Relaxed structures: Pb3Sn2SSe4

Films of Pb3Sn2SSe4 with (100) faces were cut to different thicknesses. Each has the bulk's composition, and bare surfaces. Indices refer to the conventional cell of the ordered crystal (I4/mmm). The in-plane lattice was held at the bulk's, and all atoms relaxed.

The (100) surface of Pb3Sn2SSe4 (I4/mmm), 4.2 Å film, relaxed in r2SCAN:
20
Lattice="30.3777 0 0 0 4.2964 0 0 0 15.1198" pbc="T T F"
Pb 15.189 2.148 5.931
Pb 8.998 2.148 6.432
Pb 21.379 2.148 6.432
Se 12.176 2.148 6.485
Se 18.202 2.148 6.485
Sn 2.814 2.148 6.908
Se 5.962 2.148 6.881
Se 24.416 2.148 6.881
Sn 27.563 2.148 6.908
S 0 2.148 7.524
S 15.189 0 7.596
Se 9.227 0 8.239
Sn 12.375 0 8.212
Sn 18.003 0 8.212
Se 21.151 0 8.239
Se 3.013 0 8.635
Se 27.365 0 8.635
Pb 6.191 0 8.688
Pb 24.187 0 8.688
Pb 0 0 9.189

The (100) surface of Pb3Sn2SSe4 (I4/mmm), 4.2 Å film, relaxed in PBEsol:
20
Lattice="29.9974 0 0 0 4.2398 0 0 0 15.1198" pbc="T T F"
Pb 14.999 2.12 5.951
Se 12.004 2.12 6.427
Se 17.993 2.12 6.427
Pb 8.902 2.12 6.468
Pb 21.095 2.12 6.468
Se 5.871 2.12 6.832
Se 24.126 2.12 6.832
Sn 2.807 2.12 6.947
Sn 27.19 2.12 6.947
S 0 2.12 7.498
S 14.999 0 7.622
Sn 12.192 0 8.173
Sn 17.806 0 8.173
Se 9.127 0 8.287
Se 20.87 0 8.287
Se 2.994 0 8.693
Pb 6.097 0 8.652
Pb 23.901 0 8.652
Se 27.003 0 8.693
Pb 0 0 9.169

The (100) surface of Pb3Sn2SSe4 (I4/mmm), 4.2 Å film, relaxed in r2SCAN+rVV10:
20
Lattice="30.1993 0 0 0 4.2692 0 0 0 15.1198" pbc="T T F"
Pb 15.1 2.135 5.924
Pb 8.949 2.135 6.422
Pb 21.25 2.135 6.422
Se 12.1 2.135 6.49
Se 18.099 2.135 6.49
Sn 2.803 2.135 6.895
Se 5.923 2.135 6.884
Se 24.277 2.135 6.884
Sn 27.396 2.135 6.895
S 0 2.135 7.523
S 15.1 0 7.597
Se 9.177 0 8.236
Sn 12.297 0 8.225
Sn 17.903 0 8.225
Se 21.022 0 8.236
Se 2.999 0 8.63
Se 27.2 0 8.63
Pb 6.15 0 8.698
Pb 24.049 0 8.698
Pb 0 0 9.196

The (100) surface of Pb3Sn2SSe4 (I4/mmm), 6.4 Å film, relaxed in r2SCAN:
30
Lattice="30.3777 0 0 0 4.2964 0 0 0 17.2396" pbc="T T F"
Se 6.128 2.148 6.507
Se 24.25 2.148 6.507
S 0 2.148 6.616
Sn 2.638 2.148 6.581
Pb 8.81 2.148 6.551
Pb 15.189 2.148 6.576
Pb 21.568 2.148 6.551
Sn 27.74 2.148 6.581
Se 12.281 2.148 6.779
Se 18.097 2.148 6.779
Pb 0 0 8.62
Se 2.956 0 8.62
Pb 6.045 0 8.62
Se 9.188 0 8.62
Sn 12.323 0 8.62
S 15.189 0 8.62
Sn 18.055 0 8.62
Se 21.19 0 8.62
Pb 24.332 0 8.62
Se 27.422 0 8.62
Se 12.281 2.148 10.461
Se 18.097 2.148 10.461
S 0 2.148 10.624
Sn 2.638 2.148 10.659
Se 6.128 2.148 10.733
Pb 8.81 2.148 10.689
Pb 15.189 2.148 10.663
Pb 21.568 2.148 10.689
Se 24.25 2.148 10.733
Sn 27.74 2.148 10.659

The (100) surface of Pb3Sn2SSe4 (I4/mmm), 6.4 Å film, relaxed in PBEsol:
30
Lattice="29.9974 0 0 0 4.2398 0 0 0 17.2396" pbc="T T F"
Se 5.921 2.12 6.512
Se 24.076 2.12 6.512
S 0 2.12 6.631
Sn 2.698 2.12 6.617
Pb 8.662 2.12 6.555
Pb 14.999 2.12 6.62
Pb 21.335 2.12 6.555
Sn 27.299 2.12 6.617
Se 12.08 2.12 6.776
Se 17.917 2.12 6.776
Pb 0 0 8.62
Se 2.954 0 8.62
Pb 5.973 0 8.62
Se 9.066 0 8.62
Sn 12.127 0 8.62
S 14.999 0 8.62
Sn 17.871 0 8.62
Se 20.931 0 8.62
Pb 24.024 0 8.62
Se 27.043 0 8.62
Se 12.08 2.12 10.464
Se 17.917 2.12 10.464
S 0 2.12 10.608
Sn 2.698 2.12 10.623
Pb 14.999 2.12 10.62
Sn 27.299 2.12 10.623
Se 5.921 2.12 10.728
Pb 8.662 2.12 10.685
Pb 21.335 2.12 10.685
Se 24.076 2.12 10.728

The (100) surface of Pb3Sn2SSe4 (I4/mmm), 6.4 Å film, relaxed in r2SCAN+rVV10:
30
Lattice="30.1993 0 0 0 4.2692 0 0 0 17.2396" pbc="T T F"
Se 6.072 2.135 6.509
Pb 8.762 2.135 6.549
Pb 21.437 2.135 6.549
Se 24.128 2.135 6.509
S 0 2.135 6.618
Sn 2.645 2.135 6.582
Pb 15.1 2.135 6.582
Sn 27.554 2.135 6.582
Se 12.193 2.135 6.777
Se 18.006 2.135 6.777
Pb 0 0 8.62
Se 2.948 0 8.62
Pb 6.007 0 8.62
Se 9.136 0 8.62
Sn 12.233 0 8.62
S 15.1 0 8.62
Sn 17.966 0 8.62
Se 21.064 0 8.62
Pb 24.193 0 8.62
Se 27.252 0 8.62
Se 12.193 2.135 10.463
Se 18.006 2.135 10.463
S 0 2.135 10.621
Sn 2.645 2.135 10.658
Se 6.072 2.135 10.73
Pb 8.762 2.135 10.691
Pb 15.1 2.135 10.658
Pb 21.437 2.135 10.691
Se 24.128 2.135 10.73
Sn 27.554 2.135 10.658

The (100) surface of Pb3Sn2SSe4 (I4/mmm), 8.5 Å film, relaxed in r2SCAN:
40
Lattice="30.3777 0 0 0 4.2964 0 0 0 19.3594" pbc="T T F"
Pb 15.189 2.148 5.94
Pb 8.87 2.148 6.289
Se 12.14 2.148 6.285
Se 18.238 2.148 6.285
Pb 21.508 2.148 6.289
Se 5.93 2.148 6.609
Se 24.447 2.148 6.609
Sn 2.702 2.148 6.692
Sn 27.676 2.148 6.692
S 0 2.148 7.365
S 15.189 0 7.636
Sn 12.221 0 8.02
Sn 18.157 0 8.02
Se 9.185 0 8.12
Se 21.193 0 8.12
Se 2.98 0 8.426
Se 27.397 0 8.426
Pb 6.042 0 8.476
Pb 24.335 0 8.476
Pb 0 0 9.114
Pb 15.189 2.148 10.246
Pb 9.147 2.148 10.883
Se 12.209 2.148 10.933
Se 18.169 2.148 10.933
Pb 21.231 2.148 10.883
Se 6.004 2.148 11.239
Se 24.374 2.148 11.239
Sn 2.968 2.148 11.34
Sn 27.409 2.148 11.34
S 0 2.148 11.724
S 15.189 0 11.994
Se 9.258 0 12.75
Sn 12.487 0 12.667
Sn 17.89 0 12.667
Se 21.119 0 12.75
Se 3.049 0 13.075
Pb 6.319 0 13.071
Pb 24.059 0 13.071
Se 27.328 0 13.075
Pb 0 0 13.419

The (100) surface of Pb3Sn2SSe4 (I4/mmm), 8.5 Å film, relaxed in PBEsol:
40
Lattice="29.9974 0 0 0 4.2398 0 0 0 19.3594" pbc="T T F"
Pb 14.999 2.12 6.063
Se 11.972 2.12 6.31
Se 18.025 2.12 6.31
Pb 8.836 2.12 6.417
Pb 21.162 2.12 6.417
Se 5.849 2.12 6.617
Se 24.148 2.12 6.617
Sn 2.774 2.12 6.899
Sn 27.223 2.12 6.899
S 0 2.12 7.336
S 14.999 0 7.774
Sn 12.083 0 8.087
Sn 17.914 0 8.087
Se 9.097 0 8.271
Se 20.901 0 8.271
Pb 6.012 0 8.5
Pb 23.985 0 8.5
Se 2.991 0 8.679
Se 27.006 0 8.679
Pb 0 0 9.086
Pb 14.999 2.12 10.274
Se 12.008 2.12 10.68
Se 17.99 2.12 10.68
Pb 8.986 2.12 10.86
Pb 21.011 2.12 10.86
Se 5.902 2.12 11.088
Se 24.095 2.12 11.088
Sn 2.916 2.12 11.272
Sn 27.082 2.12 11.272
S 0 2.12 11.585
S 14.999 0 12.024
Sn 12.224 0 12.46
Sn 17.773 0 12.46
Se 9.15 0 12.743
Se 20.848 0 12.743
Pb 6.163 0 12.943
Pb 23.834 0 12.943
Se 3.026 0 13.049
Se 26.971 0 13.049
Pb 0 0 13.297

The (100) surface of Pb3Sn2SSe4 (I4/mmm), 8.5 Å film, relaxed in r2SCAN+rVV10:
40
Lattice="30.1993 0 0 0 4.2692 0 0 0 19.3594" pbc="T T F"
Pb 15.1 2.135 5.941
Pb 8.839 2.135 6.318
Se 12.066 2.135 6.318
Se 18.134 2.135 6.318
Pb 21.36 2.135 6.318
Se 5.894 2.135 6.645
Se 24.305 2.135 6.645
Sn 2.717 2.135 6.747
Sn 27.483 2.135 6.747
S 0 2.135 7.399
S 15.1 0 7.642
Sn 12.162 0 8.064
Sn 18.037 0 8.064
Se 9.147 0 8.158
Se 21.052 0 8.158
Se 2.979 0 8.495
Pb 6.023 0 8.519
Pb 24.176 0 8.519
Se 27.22 0 8.495
Pb 0 0 9.149
Pb 15.1 2.135 10.21
Pb 9.076 2.135 10.84
Pb 21.123 2.135 10.84
Se 12.12 2.135 10.864
Se 18.079 2.135 10.864
Se 5.952 2.135 11.202
Se 24.247 2.135 11.202
Sn 2.937 2.135 11.296
Sn 27.262 2.135 11.296
S 0 2.135 11.717
S 15.1 0 11.961
Sn 12.383 0 12.612
Sn 17.816 0 12.612
Se 9.205 0 12.715
Se 20.994 0 12.715
Se 3.034 0 13.041
Pb 6.26 0 13.041
Pb 23.939 0 13.041
Se 27.165 0 13.041
Pb 0 0 13.418
